Relaxed structures: YPd3

One point defect at a time was put into YPd3: Y vacancy; Pd vacancy. The perfect cell has 32 atoms. Its lattice was held, and the atoms relaxed.

YPd3 (Pm-3m), relaxed in r2SCAN:
{"group": "Pm-3m", "cell": {"a": 4.095}, "sites": [["Pd", "3c", 0, 0.5, 0.5], ["Y", "1a", 0, 0, 0]]}

YPd3 (Pm-3m), relaxed in r2SCAN+D3(BJ)-ATM:
{"group": "Pm-3m", "cell": {"a": 4.082}, "sites": [["Pd", "3c", 0, 0.5, 0.5], ["Y", "1a", 0, 0, 0]]}

A neutral Y vacancy in YPd3 (Pm-3m), 32-atom cell, relaxed in r2SCAN:
{"group": "Pm-3m", "cell": {"a": 8.19}, "sites": [["Pd", "12i", 0, 0.2443, 0.2443], ["Pd", "12j", 0.2499, 0.2499, 0.5], ["Y", "1b", 0.5, 0.5, 0.5], ["Y", "3c", 0, 0.5, 0.5], ["Y", "3d", 0, 0, 0.5]]}

A neutral Y vacancy in YPd3 (Pm-3m), 32-atom cell, relaxed in PBEsol:
{"group": "Pm-3m", "cell": {"a": 8.114}, "sites": [["Pd", "12i", 0, 0.2437, 0.2437], ["Pd", "12j", 0.2496, 0.2496, 0.5], ["Y", "1b", 0.5, 0.5, 0.5], ["Y", "3c", 0, 0.5, 0.5], ["Y", "3d", 0, 0, 0.5]]}

A neutral Y vacancy in YPd3 (Pm-3m), 32-atom cell, relaxed in r2SCAN+D3(BJ)-ATM:
{"group": "Pm-3m", "cell": {"a": 8.164}, "sites": [["Pd", "12i", 0, 0.244, 0.244], ["Pd", "12j", 0.2498, 0.2498, 0.5], ["Y", "1b", 0.5, 0.5, 0.5], ["Y", "3c", 0, 0.5, 0.5], ["Y", "3d", 0, 0, 0.5]]}

A neutral Pd vacancy in YPd3 (Pm-3m), 32-atom cell, relaxed in r2SCAN:
{"group": "P4/mmm", "cell": {"a": 8.19, "c": 8.19}, "sites": [["Pd", "1b", 0, 0, 0.5], ["Pd", "1c", 0.5, 0.5, 0], ["Pd", "1d", 0.5, 0.5, 0.5], ["Pd", "2e", 0, 0.5, 0.5], ["Pd", "2f", 0, 0.5, 0], ["Pd", "8s", 0, 0.249, 0.2515], ["Pd", "8t", 0.2498, 0.5, 0.2474], ["Y", "4j", 0.2447, 0.2447, 0], ["Y", "4k", 0.2516, 0.2516, 0.5]]}

A neutral Pd vacancy in YPd3 (Pm-3m), 32-atom cell, relaxed in PBEsol:
{"group": "P4/mmm", "cell": {"a": 8.114, "c": 8.114}, "sites": [["Pd", "1b", 0, 0, 0.5], ["Pd", "1c", 0.5, 0.5, 0], ["Pd", "1d", 0.5, 0.5, 0.5], ["Pd", "2e", 0, 0.5, 0.5], ["Pd", "2f", 0, 0.5, 0], ["Pd", "8s", 0, 0.2492, 0.252], ["Pd", "8t", 0.2498, 0.5, 0.2471], ["Y", "4j", 0.2438, 0.2438, 0], ["Y", "4k", 0.2516, 0.2516, 0.5]]}

A neutral Pd vacancy in YPd3 (Pm-3m), 32-atom cell, relaxed in r2SCAN+D3(BJ)-ATM:
{"group": "P4/mmm", "cell": {"a": 8.164, "c": 8.164}, "sites": [["Pd", "1b", 0, 0, 0.5], ["Pd", "1c", 0.5, 0.5, 0], ["Pd", "1d", 0.5, 0.5, 0.5], ["Pd", "2e", 0, 0.5, 0.5], ["Pd", "2f", 0, 0.5, 0], ["Pd", "8s", 0, 0.2488, 0.2514], ["Pd", "8t", 0.2498, 0.5, 0.2474], ["Y", "4j", 0.2445, 0.2445, 0], ["Y", "4k", 0.2516, 0.2516, 0.5]]}
